Crystal record: CdMoF6 (P63/mmc)

CdMoF6 was derived from ZnMoF6 (R-3) by replacing Zn by Hg, then relaxing it anew from a structure of space group P-31c, then replacing Hg by Cd.

How was it computed?
We optimised the atoms and lattice with plane-wave r2SCAN in VASP, keeping the symmetry. For comparison we relaxed it with PBEsol (VASP) and the machine-learned potential PET-OMat-S.

Computing times, on virtual CPUs of a shared AMD EPYC server
Method | k-points | One run
r2SCAN (VASP) | 7×7×3 | not given
r2SCAN (GPAW) | 7×7×3 | 4.5 min on 8 CPUs
PBEsol (VASP) | 7×7×3 | not given
r2SCAN+rVV10 (VASP) | 7×7×3 | not given
TM (VASP) | 7×7×3 | not given
HSEsol (VASP) | 4×4×2 | not given
HSE06 (VASP) | 4×4×2 | not given
PET-OMat-S | n/a | under 1 s on 1 CPU
One run is the wall time to compute the 16-atom cell from scratch, at fixed geometry with those k-points, plus any analysis of its bands, orbitals and charges, which differs between methods.

A machine-learned potential finds that this structure, once disturbed, distorts and gains at least 258 meV per atom.

Where are the atoms?
The crystal is hexagonal (P63/mmc). Its primitive cell in POSCAR format:
CdMoF6
1.0
5.3161 0 0
-2.658 4.6039 0
0 0 10.2739
F Cd Mo
12 2 2
Direct
0.8372 0.1628 0.11
0.1628 0.8372 0.89
0.8372 0.6744 0.11
0.1628 0.3256 0.89
0.3256 0.1628 0.11
0.6744 0.8372 0.89
0.8372 0.1628 0.39
0.1628 0.8372 0.61
0.3256 0.1628 0.39
0.6744 0.8372 0.61
0.8372 0.6744 0.39
0.1628 0.3256 0.61
0.3333 0.6667 0.25
0.6667 0.3333 0.75
0 0 0
0 0 0.5

Mo has 6 F at 1.88 Å.

What does the calculation predict?
Property | r2SCAN | PBEsol | PET-OMat-S
Formation energy (eV/atom) | −2.287 | −2.121 | n/a
Volume per atom (Å³) | 15.72 | 16.79 | 16.51

It has no band gap in r2SCAN. PBEsol+DMFT in the program w2dynamics has no result, as its self-consistent loop didn't settle.

What is known of its stability?
At 0 K, PET-OMat-S finds it unstable, with imaginary vibration at the zone centre (down to 108i cm⁻¹).